Relaxed structures: Ga2SeS

Sheets with different numbers of (001) layers were taken from layered Ga2SeS, stacked as in the bulk. Indices refer to the conventional cell of the ordered crystal (Pm). On the hexagonal axes of the simpler crystal in which S and Se aren't told apart, (001) is of the type {0001}. Each sheet stands free in vacuum, and its atoms and in-plane lattice relaxed.

Ga2SeS (Pm), relaxed in r2SCAN+D3(BJ):
{"group": "Pm", "cell": {"a": 6.344, "b": 3.669, "c": 8.221, "beta": 105.52}, "sites": [["Ga", "1a", 0.0492, 0, 0.1544], ["Ga", "1a", 0.9428, 0, 0.8476], ["Ga", "1b", 0.4511, 0.5, 0.8464], ["Ga", "1b", 0.5578, 0.5, 0.1538], ["S", "1a", 0.5686, 0, 0.716], ["S", "1a", 0.7649, 0, 0.2847], ["Se", "1b", 0.0611, 0.5, 0.6973], ["Se", "1b", 0.2725, 0.5, 0.3038]]}

Ga2SeS (Pm), relaxed in rVV10:
{"group": "Pm", "cell": {"a": 6.485, "b": 3.752, "c": 8.21, "beta": 105.94}, "sites": [["Ga", "1a", 0.0505, 0, 0.1578], ["Ga", "1a", 0.9414, 0, 0.8442], ["Ga", "1b", 0.4498, 0.5, 0.8431], ["Ga", "1b", 0.5591, 0.5, 0.1572], ["S", "1a", 0.5665, 0, 0.7103], ["S", "1a", 0.7672, 0, 0.2904], ["Se", "1b", 0.0581, 0.5, 0.6898], ["Se", "1b", 0.2754, 0.5, 0.3112]]}

A sheet of Ga2SeS (Pm), 1 layer, relaxed in r2SCAN+D3(BJ):
8
Lattice="3.6676 0 0 0 6.3426 0 0 0 17.9049" pbc="T T F"
Se 1.834 1.056 6.54
S 0 4.229 6.701
Ga 1.834 3.196 7.735
Ga 0 6.318 7.736
Ga 1.834 3.196 10.171
Ga 0 6.318 10.169
S 0 4.229 11.204
Se 1.834 1.056 11.365

A sheet of Ga2SeS (Pm), 1 layer, relaxed in rVV10:
8
Lattice="3.7418 0 0 0 6.4708 0 0 0 17.9049" pbc="T T F"
Se 1.871 1.077 6.49
S 0 4.315 6.664
Ga 1.871 3.26 7.713
Ga 0 6.446 7.714
Ga 1.871 3.26 10.192
Ga 0 6.446 10.191
S 0 4.315 11.242
Se 1.871 1.077 11.416

A sheet of Ga2SeS (Pm), 2 layers, relaxed in r2SCAN+D3(BJ):
16
Lattice="3.6683 0 0 0 6.343 0 0 0 25.7937" pbc="T T F"
Se 1.834 1.056 6.522
S 0 4.227 6.681
Ga 1.834 3.196 7.716
Ga 0 6.316 7.714
Ga 0 6.317 10.146
Ga 1.834 3.197 10.152
S 0 4.231 11.184
Se 1.834 1.053 11.338
Se 1.834 3.263 14.457
S 0 0.088 14.61
Ga 0 2.178 15.644
Ga 1.834 5.403 15.646
Ga 0 2.178 18.077
Ga 1.834 5.402 18.081
S 0 0.09 19.115
Se 1.834 3.26 19.27

A sheet of Ga2SeS (Pm), 2 layers, relaxed in rVV10:
16
Lattice="3.7465 0 0 0 6.4776 0 0 0 25.7937" pbc="T T F"
Se 1.873 1.077 6.482
S 0 4.317 6.655
Ga 1.873 3.263 7.704
Ga 0 6.449 7.703
Ga 1.873 3.262 10.184
Ga 0 6.45 10.179
S 0 4.32 11.233
Se 1.873 1.073 11.402
Se 1.873 3.335 14.394
S 0 0.091 14.56
Ga 0 2.225 15.61
Ga 1.873 5.519 15.614
Ga 0 2.224 18.088
Ga 1.873 5.518 18.093
S 0 0.094 19.142
Se 1.873 3.33 19.309
